Relaxed structures: Mg2Zn2S3Te

A uniaxial stress strained Mg2Zn2S3Te along [010]. Positive strain is tensile. Indices refer to the conventional cell of the ordered crystal (Amm2). The atoms and the rest of the lattice relaxed, so that the only stress is the imposed one.

Mg2Zn2S3Te (Amm2), relaxed in r2SCAN (our DFT code):
{"group": "Amm2", "cell": {"a": 4.017, "b": 8.122, "c": 11.474}, "sites": [["Mg", "2b", 0.5, 0, 0.5249], ["Mg", "2b", 0.5, 0, 0.9947], ["S", "2a", 0, 0, 0.8639], ["S", "4e", 0.5, 0.244, 0.1303], ["Te", "2a", 0, 0, 0.37], ["Zn", "4d", 0, 0.2369, 0.7429]]}

Mg2Zn2S3Te (Amm2), relaxed in r2SCAN+D3(BJ) (our DFT code):
{"group": "Amm2", "cell": {"a": 3.993, "b": 8.08, "c": 11.411}, "sites": [["Mg", "2b", 0.5, 0, 0.5256], ["Mg", "2b", 0.5, 0, 0.9943], ["S", "2a", 0, 0, 0.8637], ["S", "4e", 0.5, 0.2432, 0.1302], ["Te", "2a", 0, 0, 0.3704], ["Zn", "4d", 0, 0.2371, 0.7428]]}

Mg2Zn2S3Te (Amm2), relaxed in MS-PBEl (VASP):
{"group": "Amm2", "cell": {"a": 4.065, "b": 8.169, "c": 11.526}, "sites": [["Mg", "2b", 0.5, 0, 0.5235], ["Mg", "2b", 0.5, 0, 0.9955], ["S", "2a", 0, 0, 0.8657], ["S", "4e", 0.5, 0.2451, 0.1303], ["Te", "2a", 0, 0, 0.3686], ["Zn", "4d", 0, 0.2363, 0.7431]]}

Mg2Zn2S3Te (Amm2), relaxed in PBE0+SOC (our DFT code):
{"group": "Amm2", "cell": {"a": 4.026, "b": 8.143, "c": 11.497}, "sites": [["Mg", "2b", 0.5, 0, 0.5243], ["Mg", "2b", 0.5, 0, 0.9952], ["S", "2a", 0, 0, 0.8651], ["S", "4e", 0.5, 0.2445, 0.1297], ["Te", "2a", 0, 0, 0.37], ["Zn", "4d", 0, 0.2364, 0.7429]]}

Mg2Zn2S3Te (Amm2), relaxed in LDA (SIESTA):
{"group": "Amm2", "cell": {"a": 3.955, "b": 8.033, "c": 11.292}, "sites": [["Mg", "2b", 0.5, 0, 0.5248], ["Mg", "2b", 0.5, 0, 0.9952], ["S", "2a", 0, 0, 0.8627], ["S", "4e", 0.5, 0.2435, 0.1322], ["Te", "2a", 0, 0, 0.3681], ["Zn", "4d", 0, 0.2345, 0.7424]]}

Mg2Zn2S3Te (Amm2), -1.2% uniaxial strain along [010], relaxed in r2SCAN (our DFT code):
{"group": "Amm2", "cell": {"a": 4.015, "b": 8.025, "c": 11.565}, "sites": [["Mg", "2b", 0.5, 0, 0.5243], ["Mg", "2b", 0.5, 0, 0.9941], ["S", "2a", 0, 0, 0.8643], ["S", "4e", 0.5, 0.2435, 0.1309], ["Te", "2a", 0, 0, 0.3707], ["Zn", "4d", 0, 0.2369, 0.7425]]}

Mg2Zn2S3Te (Amm2), -1.2% uniaxial strain along [010], relaxed in PBEsol (our DFT code):
{"group": "Amm2", "cell": {"a": 3.987, "b": 7.987, "c": 11.527}, "sites": [["Mg", "2b", 0.5, 0, 0.526], ["Mg", "2b", 0.5, 0, 0.9928], ["S", "2a", 0, 0, 0.8622], ["S", "4e", 0.5, 0.2415, 0.1318], ["Te", "2a", 0, 0, 0.371], ["Zn", "4d", 0, 0.2376, 0.7423]]}

Mg2Zn2S3Te (Amm2), -1.2% uniaxial strain along [010], relaxed in r2SCAN+D3(BJ) (our DFT code):
{"group": "Amm2", "cell": {"a": 3.991, "b": 7.983, "c": 11.504}, "sites": [["Mg", "2b", 0.5, 0, 0.525], ["Mg", "2b", 0.5, 0, 0.9936], ["S", "2a", 0, 0, 0.864], ["S", "4e", 0.5, 0.2426, 0.1308], ["Te", "2a", 0, 0, 0.3712], ["Zn", "4d", 0, 0.2372, 0.7423]]}

Mg2Zn2S3Te (Amm2), -1.2% uniaxial strain along [010], relaxed in HSE06 (our DFT code):
{"group": "Amm2", "cell": {"a": 4.028, "b": 8.05, "c": 11.591}, "sites": [["Mg", "2b", 0.5, 0, 0.5237], ["Mg", "2b", 0.5, 0, 0.9945], ["S", "2a", 0, 0, 0.8656], ["S", "4e", 0.5, 0.2439, 0.1302], ["Te", "2a", 0, 0, 0.3708], ["Zn", "4d", 0, 0.2365, 0.7425]]}

Mg2Zn2S3Te (Amm2), -1.2% uniaxial strain along [010], relaxed in PBE0+SOC (our DFT code):
{"group": "Amm2", "cell": {"a": 4.024, "b": 8.045, "c": 11.587}, "sites": [["Mg", "2b", 0.5, 0, 0.5238], ["Mg", "2b", 0.5, 0, 0.9944], ["S", "2a", 0, 0, 0.8653], ["S", "4e", 0.5, 0.2438, 0.1303], ["Te", "2a", 0, 0, 0.3708], ["Zn", "4d", 0, 0.2365, 0.7425]]}

Mg2Zn2S3Te (Amm2), -2.4% uniaxial strain along [010], relaxed in r2SCAN (our DFT code):
{"group": "Amm2", "cell": {"a": 4.014, "b": 7.928, "c": 11.653}, "sites": [["Mg", "2b", 0.5, 0, 0.5237], ["Mg", "2b", 0.5, 0, 0.9933], ["S", "2a", 0, 0, 0.8646], ["S", "4e", 0.5, 0.2428, 0.1315], ["Te", "2a", 0, 0, 0.3715], ["Zn", "4d", 0, 0.237, 0.742]]}

Mg2Zn2S3Te (Amm2), -2.4% uniaxial strain along [010], relaxed in PBEsol (our DFT code):
{"group": "Amm2", "cell": {"a": 3.986, "b": 7.89, "c": 11.618}, "sites": [["Mg", "2b", 0.5, 0, 0.5255], ["Mg", "2b", 0.5, 0, 0.992], ["S", "2a", 0, 0, 0.8625], ["S", "4e", 0.5, 0.2407, 0.1324], ["Te", "2a", 0, 0, 0.3718], ["Zn", "4d", 0, 0.2377, 0.7418]]}

Mg2Zn2S3Te (Amm2), -2.4% uniaxial strain along [010], relaxed in r2SCAN+D3(BJ) (our DFT code):
{"group": "Amm2", "cell": {"a": 3.99, "b": 7.886, "c": 11.595}, "sites": [["Mg", "2b", 0.5, 0, 0.5244], ["Mg", "2b", 0.5, 0, 0.9928], ["S", "2a", 0, 0, 0.8643], ["S", "4e", 0.5, 0.2419, 0.1314], ["Te", "2a", 0, 0, 0.372], ["Zn", "4d", 0, 0.2373, 0.7418]]}

Mg2Zn2S3Te (Amm2), -2.4% uniaxial strain along [010], relaxed in HSE06 (our DFT code):
{"group": "Amm2", "cell": {"a": 4.027, "b": 7.952, "c": 11.678}, "sites": [["Mg", "2b", 0.5, 0, 0.5232], ["Mg", "2b", 0.5, 0, 0.9937], ["S", "2a", 0, 0, 0.8658], ["S", "4e", 0.5, 0.2432, 0.1308], ["Te", "2a", 0, 0, 0.3717], ["Zn", "4d", 0, 0.2366, 0.7421]]}

Mg2Zn2S3Te (Amm2), -2.4% uniaxial strain along [010], relaxed in PBE0+SOC (our DFT code):
{"group": "Amm2", "cell": {"a": 4.023, "b": 7.947, "c": 11.675}, "sites": [["Mg", "2b", 0.5, 0, 0.5234], ["Mg", "2b", 0.5, 0, 0.9936], ["S", "2a", 0, 0, 0.8656], ["S", "4e", 0.5, 0.2431, 0.1308], ["Te", "2a", 0, 0, 0.3717], ["Zn", "4d", 0, 0.2367, 0.742]]}

Mg2Zn2S3Te (Amm2), -3.6% uniaxial strain along [010], relaxed in r2SCAN (our DFT code):
{"group": "Amm2", "cell": {"a": 4.013, "b": 7.83, "c": 11.739}, "sites": [["Mg", "2b", 0.5, 0, 0.5232], ["Mg", "2b", 0.5, 0, 0.9926], ["S", "2a", 0, 0, 0.8649], ["S", "4e", 0.5, 0.2422, 0.132], ["Te", "2a", 0, 0, 0.3723], ["Zn", "4d", 0, 0.237, 0.7415]]}

Mg2Zn2S3Te (Amm2), -3.6% uniaxial strain along [010], relaxed in PBEsol (our DFT code):
{"group": "Amm2", "cell": {"a": 3.985, "b": 7.793, "c": 11.705}, "sites": [["Mg", "2b", 0.5, 0, 0.525], ["Mg", "2b", 0.5, 0, 0.9911], ["S", "2a", 0, 0, 0.8628], ["S", "4e", 0.5, 0.24, 0.1329], ["Te", "2a", 0, 0, 0.3727], ["Zn", "4d", 0, 0.2379, 0.7412]]}

Mg2Zn2S3Te (Amm2), -3.6% uniaxial strain along [010], relaxed in r2SCAN+D3(BJ) (our DFT code):
{"group": "Amm2", "cell": {"a": 3.988, "b": 7.789, "c": 11.682}, "sites": [["Mg", "2b", 0.5, 0, 0.5239], ["Mg", "2b", 0.5, 0, 0.9921], ["S", "2a", 0, 0, 0.8646], ["S", "4e", 0.5, 0.2413, 0.132], ["Te", "2a", 0, 0, 0.3727], ["Zn", "4d", 0, 0.2374, 0.7413]]}

Mg2Zn2S3Te (Amm2), -3.6% uniaxial strain along [010], relaxed in MS-PBEl (VASP):
{"group": "Amm2", "cell": {"a": 4.055, "b": 7.874, "c": 11.783}, "sites": [["Mg", "2b", 0.5, 0, 0.5211], ["Mg", "2b", 0.5, 0, 0.9937], ["S", "2a", 0, 0, 0.8668], ["S", "4e", 0.5, 0.2439, 0.1316], ["Te", "2a", 0, 0, 0.3701], ["Zn", "4d", 0, 0.2355, 0.7426]]}

Mg2Zn2S3Te (Amm2), -3.6% uniaxial strain along [010], relaxed in HSE06 (our DFT code):
{"group": "Amm2", "cell": {"a": 4.027, "b": 7.854, "c": 11.763}, "sites": [["Mg", "2b", 0.5, 0, 0.5227], ["Mg", "2b", 0.5, 0, 0.9929], ["S", "2a", 0, 0, 0.8661], ["S", "4e", 0.5, 0.2426, 0.1313], ["Te", "2a", 0, 0, 0.3725], ["Zn", "4d", 0, 0.2368, 0.7416]]}

Mg2Zn2S3Te (Amm2), -3.6% uniaxial strain along [010], relaxed in PBE0+SOC (our DFT code):
{"group": "Amm2", "cell": {"a": 4.022, "b": 7.85, "c": 11.76}, "sites": [["Mg", "2b", 0.5, 0, 0.5229], ["Mg", "2b", 0.5, 0, 0.9928], ["S", "2a", 0, 0, 0.8659], ["S", "4e", 0.5, 0.2424, 0.1314], ["Te", "2a", 0, 0, 0.3725], ["Zn", "4d", 0, 0.2368, 0.7415]]}

Mg2Zn2S3Te (Amm2), -3.6% uniaxial strain along [010], relaxed in LDA (SIESTA):
{"group": "Amm2", "cell": {"a": 3.952, "b": 7.744, "c": 11.578}, "sites": [["Mg", "2b", 0.5, 0, 0.5243], ["Mg", "2b", 0.5, 0, 0.9917], ["S", "2a", 0, 0, 0.8629], ["S", "4e", 0.5, 0.2403, 0.1339], ["Te", "2a", 0, 0, 0.3716], ["Zn", "4d", 0, 0.2357, 0.7409]]}

Mg2Zn2S3Te (Amm2), -3.6% uniaxial strain along [010], other dimensions held, relaxed in r2SCAN (our DFT code):
{"group": "Amm2", "cell": {"a": 4.017, "b": 7.83, "c": 11.474}, "sites": [["Mg", "2b", 0.5, 0, 0.5247], ["Mg", "2b", 0.5, 0, 0.9916], ["S", "2a", 0, 0, 0.8644], ["S", "4e", 0.5, 0.2409, 0.132], ["Te", "2a", 0, 0, 0.3733], ["Zn", "4d", 0, 0.2377, 0.741]]}

Mg2Zn2S3Te (Amm2), -3.6% uniaxial strain along [010], other dimensions held, relaxed in PBEsol (our DFT code):
{"group": "Amm2", "cell": {"a": 3.988, "b": 7.793, "c": 11.435}, "sites": [["Mg", "2b", 0.5, 0, 0.5272], ["Mg", "2b", 0.5, 0, 0.9897], ["S", "2a", 0, 0, 0.8618], ["S", "4e", 0.5, 0.238, 0.1328], ["Te", "2a", 0, 0, 0.3742], ["Zn", "4d", 0, 0.239, 0.7407]]}

Mg2Zn2S3Te (Amm2), -3.6% uniaxial strain along [010], other dimensions held, relaxed in r2SCAN+D3(BJ) (our DFT code):
{"group": "Amm2", "cell": {"a": 3.993, "b": 7.789, "c": 11.411}, "sites": [["Mg", "2b", 0.5, 0, 0.5256], ["Mg", "2b", 0.5, 0, 0.9909], ["S", "2a", 0, 0, 0.864], ["S", "4e", 0.5, 0.2398, 0.132], ["Te", "2a", 0, 0, 0.3739], ["Zn", "4d", 0, 0.2382, 0.7408]]}

Mg2Zn2S3Te (Amm2), -3.6% uniaxial strain along [010], other dimensions held, relaxed in HSE06 (our DFT code):
{"group": "Amm2", "cell": {"a": 4.03, "b": 7.854, "c": 11.5}, "sites": [["Mg", "2b", 0.5, 0, 0.524], ["Mg", "2b", 0.5, 0, 0.9921], ["S", "2a", 0, 0, 0.8658], ["S", "4e", 0.5, 0.2414, 0.1313], ["Te", "2a", 0, 0, 0.3733], ["Zn", "4d", 0, 0.2371, 0.7411]]}

Mg2Zn2S3Te (Amm2), -3.6% uniaxial strain along [010], other dimensions held, relaxed in PBE0+SOC (our DFT code):
{"group": "Amm2", "cell": {"a": 4.026, "b": 7.85, "c": 11.496}, "sites": [["Mg", "2b", 0.5, 0, 0.5242], ["Mg", "2b", 0.5, 0, 0.992], ["S", "2a", 0, 0, 0.8655], ["S", "4e", 0.5, 0.2413, 0.1314], ["Te", "2a", 0, 0, 0.3733], ["Zn", "4d", 0, 0.2372, 0.7411]]}
